Relaxed structures: SrBiTe2F

One point defect at a time was put into a sheet of SrBiTe2F: F vacancy; Bi-on-Sr antisite; Te-on-Bi antisite. The perfect cell has 20 atoms. Its lattice was held, and the atoms relaxed.

A sheet of SrBiTe2F, relaxed in PBEsol (GPAW) (doubtful: the k-mesh, or the interpolation on it, may be too coarse):
20
Lattice="4.2866 4.2866 0 -4.2866 4.2866 0 0 0 24.5921" pbc="T T F"
Te 0 2.143 6.139
Te 0 6.43 6.139
Bi -2.143 4.287 6.652
Bi 2.143 4.287 6.652
Te -2.143 4.287 9.466
Te 2.143 4.287 9.466
Sr 0 2.143 10.962
Sr 0 6.43 10.962
F 0 0 12.296
F -2.143 2.143 12.296
F 2.143 2.143 12.296
F 0 4.287 12.296
Sr -2.143 4.287 13.63
Sr 2.143 4.287 13.63
Te 0 2.143 15.126
Te 0 6.43 15.126
Bi 0 2.143 17.94
Bi 0 6.43 17.94
Te -2.143 4.287 18.453
Te 2.143 4.287 18.453

A neutral F vacancy in a sheet of SrBiTe2F, 20-atom cell, spin-polarized, relaxed in PBEsol (GPAW) (doubtful: the k-mesh, or the interpolation on it, may be too coarse):
19
Lattice="4.2866 4.2866 0 -4.2866 4.2866 0 0 0 24.5921" pbc="T T F"
Te 0 2.154 6.197
Te 0 6.419 6.197
Bi -2.153 4.287 6.697
Bi 2.153 4.287 6.697
Te -2.252 4.287 9.564
Te 2.252 4.287 9.564
Sr 0 2.274 10.878
Sr 0 6.299 10.878
F -2.143 2.143 12.296
F 2.143 2.143 12.296
F 0 4.287 12.296
Sr -2.013 4.287 13.714
Sr 2.013 4.287 13.714
Te 0 2.035 15.028
Te 0 6.539 15.028
Bi 0 2.133 17.895
Bi 0 6.44 17.895
Te -2.133 4.287 18.395
Te 2.133 4.287 18.395

A neutral Bi-on-Sr antisite in a sheet of SrBiTe2F, 20-atom cell, spin-polarized, relaxed in PBEsol (GPAW) (doubtful: the k-mesh, or the interpolation on it, may be too coarse):
20
Lattice="4.2866 4.2866 0 -4.2866 4.2866 0 0 0 24.5921" pbc="T T F"
Te 0 2.143 5.891
Te 0 6.43 5.891
Bi -2.143 4.287 6.445
Bi 2.143 4.287 6.396
Te 2.143 4.287 9.216
Te -2.143 4.287 9.272
Sr 0 2.143 10.986
Sr 0 6.43 10.986
F 2.143 2.272 12.133
F 0.129 4.287 12.133
F 4.158 4.287 12.133
F 2.143 6.301 12.133
Sr 2.143 4.287 13.384
Bi -2.143 4.287 14.841
Te 0 2.143 15.224
Te 0 6.43 15.224
Bi 0 2.143 18.145
Bi 0 6.43 18.145
Te -2.143 4.287 18.622
Te 2.143 4.287 18.722

A neutral Te-on-Bi antisite in a sheet of SrBiTe2F, 20-atom cell, spin-polarized, relaxed in PBEsol (GPAW) (doubtful: the k-mesh, or the interpolation on it, may be too coarse):
20
Lattice="4.2866 4.2866 0 -4.2866 4.2866 0 0 0 24.5921" pbc="T T F"
Te 0 2.143 6.148
Te 0 6.43 6.15
Bi -2.143 4.287 6.661
Bi 2.143 4.287 6.661
Te -2.143 4.287 9.476
Te 2.143 4.287 9.476
Sr 0 6.43 10.95
Sr 0 2.143 10.989
F 0 4.302 12.308
F -2.128 6.43 12.308
F 2.128 6.43 12.308
F 0 8.558 12.308
Sr -2.143 4.287 13.643
Sr 2.143 4.287 13.643
Te 0 2.143 15.134
Te 0 6.43 15.131
Te 0 6.43 17.849
Bi 0 2.143 17.982
Te -2.143 4.287 18.397
Te 2.143 4.287 18.397
